Computed properties of Sc2InAlC (P4/mmm)

The starting structure is a calculated one from the Alexandria database (agm001614359).

How was it computed?
The geometry is from r2SCAN (our DFT code, 500 eV cutoff) under symmetry constraints. Values from PBEsol (our DFT code) follow a separate relaxation.

Computing times, on virtual CPUs of a shared AMD EPYC server
Method | k-points | One run
r2SCAN (our DFT code) | 8×8×9 | 31 s on 1 CPU
PBEsol (our DFT code) | 8×8×9 | 20 s on 1 CPU
MS2 (GPAW) | 8×8×9 | not given
rMS-RPBEl (VASP) | 8×8×9 | not given
HSE06 (our DFT code) | 7×7×7 | 40 s on 2 CPUs
One run is the wall time to compute the 5-atom cell from scratch, at fixed geometry with those k-points, plus any analysis of its bands, orbitals and charges, which differs between methods.

The formation energy's elemental references include diamond-cubic C. The plasma energy is the unscreened one, from the bands' slopes on the Fermi surface, which was sampled on a fine grid of its own, and not on the k-mesh. It is not the plasmon's energy, which is shifted by transitions between bands. Among metals that have been measured, Drude fits to optical data mostly come within 10% of such values for simple and noble metals. They are up to about 40% lower for transition metals and their compounds, and lower still for strongly correlated ones. The mean over directions is a root mean square. The resistivity is only the part that phonons cause in a perfect, ordered crystal, by the Boltzmann equation with harmonic phonons and no thermal expansion. In tests, half of 74 compounds measured 1.1 to 2 times r2SCAN's value, or 1.2 to 2.1 times PBEsol's, in part from their defects. A quarter measured more, carbides often several times as much, and a few about a third less than was computed. The mean over directions is the inverse of the mean conductivity, and is near a polycrystal's value.

What does the calculation predict?
Method | Formation energy (eV/atom) | Volume per atom (Å³) | Resistivity from phonons at 300 K (mean over directions), in μΩ cm | Drude plasma energy (mean over directions), in eV
r2SCAN | −0.621 | 17.00 | 27.6 | 2.27
PBEsol | −0.538 | 16.63 | 28.4 | 2.23

It has no band gap in r2SCAN, and the states at the Fermi level are mainly Sc d. It has none in HSE06 either.

What is known of its stability?
At 0 K, r2SCAN finds no imaginary vibration in a supercell of 135 atoms.

Where are the atoms?
Tetragonal, P4/mmm (No. 123), with a = 4.609 Å, c = 4.003 Å
C 1d (1/2, 1/2, 1/2)
Al 1c (1/2, 1/2, 0)
Sc 2e (0, 1/2, 1/2)
In 1a (0, 0, 0)